W2HfS5Te (P3m1)

W2HfS5Te was modelled from W2MoS5Te (P3m1; itself made from WS2 by substitution) by replacing Mo by Hf.

How was it computed?
We optimised the atoms and lattice with plane-wave r2SCAN+D3(BJ) in our DFT code, keeping the symmetry. For comparison we relaxed it with rVV10 (our DFT code).

Computing times, on virtual CPUs of a shared AMD EPYC server
Method | k-points | One run
r2SCAN+D3(BJ) (our DFT code) | 12×12×2 | 71 s on 1 CPU
r2SCAN+D3(BJ) (VASP) | 12×12×2 | not given
rVV10 (our DFT code) | 12×12×2 | 57 s on 1 CPU
r2SCAN (VASP) | 12×12×2 | not given
HSE06+D3(BJ) (our DFT code) | 11×11×2 | 97 s on 6 CPUs
sX-LDA (VASP) | 7×7×1 | not given
One run is the wall time to compute the 9-atom cell from scratch, at fixed geometry with those k-points, plus any analysis of its bands, orbitals and charges, which differs between methods.

The formation energy's elemental references include the S8 molecule. The density of states is a broadened average over interpolated bands, and can be 20% or more from the value at the Fermi level itself.

Where are the atoms?
data_W2HfS5Te
_symmetry_space_group_name_H-M 'P3m1'
_symmetry_Int_Tables_number 156
_cell_length_a 3.342
_cell_length_b 3.342
_cell_length_c 18.916
_cell_angle_alpha 90
_cell_angle_beta 90
_cell_angle_gamma 120
loop_
_atom_site_label
_atom_site_fract_x
_atom_site_fract_y
_atom_site_fract_z
S1 0 0 0.5736
S2 0.6667 0.3333 0.928
S3 0.6667 0.3333 0.0872
S4 0.3333 0.6667 0.247
S5 0.3333 0.6667 0.4162
Hf1 0.6667 0.3333 0.3319
Te1 0 0 0.7514
W1 0 0 0.0076
W2 0.3333 0.6667 0.6509

What does the calculation predict?
Property | Method and value
Formation energy (eV/atom) | r2SCAN+D3(BJ) gives −0.979, rVV10 gives −0.863
Volume per atom (Å³) | r2SCAN+D3(BJ) gives 20.33, rVV10 gives 20.96
Density of states at E_F (states/eV per atom) | r2SCAN+D3(BJ) gives 0.16, rVV10 gives 0.18

It has no band gap in r2SCAN+D3(BJ), and the states at the Fermi level are mainly Hf d and S p. It has none in HSE06+D3(BJ) either.